Relaxed structures: MgPbBi2

Superlattices of MgPbBi2 and ZnPbBi2 were built with (001) interfaces. Each has n planes of Mg and then n of Zn, and n was varied. Each stands free: its atoms and lattice relaxed, so the two kinds of layer share one in-plane lattice. The two pure crystals are given unstrained, in the same structure.

MgZnPb2Bi4 (P4/mmm), 2 + 2 superlattice, unstable to distortion according to a learned potential, relaxed in PBEsol (VASP):
{"group": "P4/mmm", "cell": {"a": 3.926, "c": 28.566}, "sites": [["Bi", "2h", 0.5, 0.5, 0.0685], ["Bi", "2h", 0.5, 0.5, 0.1778], ["Bi", "2h", 0.5, 0.5, 0.3159], ["Bi", "2h", 0.5, 0.5, 0.4302], ["Mg", "2g", 0, 0, 0.3731], ["Pb", "1a", 0, 0, 0], ["Pb", "1b", 0, 0, 0.5], ["Pb", "2g", 0, 0, 0.2445], ["Zn", "2g", 0, 0, 0.1228]]}

ZnPbBi2 (P4/mmm), unstable to distortion according to a learned potential, relaxed in PBEsol (VASP):
{"group": "P4/mmm", "cell": {"a": 3.816, "c": 7.332}, "sites": [["Bi", "2h", 0.5, 0.5, 0.2171], ["Pb", "1b", 0, 0, 0.5], ["Zn", "1a", 0, 0, 0]]}
